Relaxed structures: Ce2SnSiO8

Biaxial strain was applied to Ce2SnSiO8 in the (110) plane. Positive strain is tensile. The atoms and the rest of the lattice relaxed, so that the only stress is the imposed one.

Ce2SnSiO8 (I-4m2), -2% biaxial strain in the (110) plane, relaxed in PBE:
{"group": "F222", "cell": {"a": 6.521, "b": 9.947, "c": 10.432}, "sites": [["Ce", "4b", 0, 0, 0.5], ["Ce", "4d", 0.25, 0.25, 0.75], ["O", "16k", 0.043, 0.1524, 0.3459], ["O", "16k", 0.1625, 0.0889, 0.9123], ["Si", "4a", 0, 0, 0], ["Sn", "4c", 0.25, 0.25, 0.25]]}

Ce2SnSiO8 (I-4m2), -1% biaxial strain in the (110) plane, relaxed in PBE:
{"group": "F222", "cell": {"a": 6.588, "b": 10.049, "c": 10.29}, "sites": [["Ce", "4b", 0, 0, 0.5], ["Ce", "4d", 0.25, 0.25, 0.75], ["O", "16k", 0.0433, 0.153, 0.3462], ["O", "16k", 0.1619, 0.0886, 0.9119], ["Si", "4a", 0, 0, 0], ["Sn", "4c", 0.25, 0.25, 0.25]]}

Ce2SnSiO8 (I-4m2), +1% biaxial strain in the (110) plane, relaxed in PBE:
{"group": "F222", "cell": {"a": 6.721, "b": 10.012, "c": 10.252}, "sites": [["Ce", "4b", 0, 0, 0.5], ["Ce", "4c", 0.25, 0.25, 0.25], ["O", "16k", 0.0442, 0.1534, 0.6539], ["O", "16k", 0.1605, 0.0887, 0.0884], ["Si", "4a", 0, 0, 0], ["Sn", "4d", 0.25, 0.25, 0.75]]}

Ce2SnSiO8 (I-4m2), +2% biaxial strain in the (110) plane, relaxed in PBE:
{"group": "F222", "cell": {"a": 6.788, "b": 9.875, "c": 10.353}, "sites": [["Ce", "4b", 0, 0, 0.5], ["Ce", "4c", 0.25, 0.25, 0.25], ["O", "16k", 0.0448, 0.1534, 0.6541], ["O", "16k", 0.1598, 0.0889, 0.0884], ["Si", "4a", 0, 0, 0], ["Sn", "4d", 0.25, 0.25, 0.75]]}

Ce2SnSiO8 (I-4m2), +2% biaxial strain in the (110) plane, other dimensions held, relaxed in PBE:
{"group": "F222", "cell": {"a": 6.788, "b": 10.15, "c": 10.353}, "sites": [["Ce", "4b", 0, 0, 0.5], ["Ce", "4c", 0.25, 0.25, 0.25], ["O", "16k", 0.0443, 0.1539, 0.6543], ["O", "16k", 0.1603, 0.0879, 0.0876], ["Si", "4a", 0, 0, 0], ["Sn", "4d", 0.25, 0.25, 0.75]]}
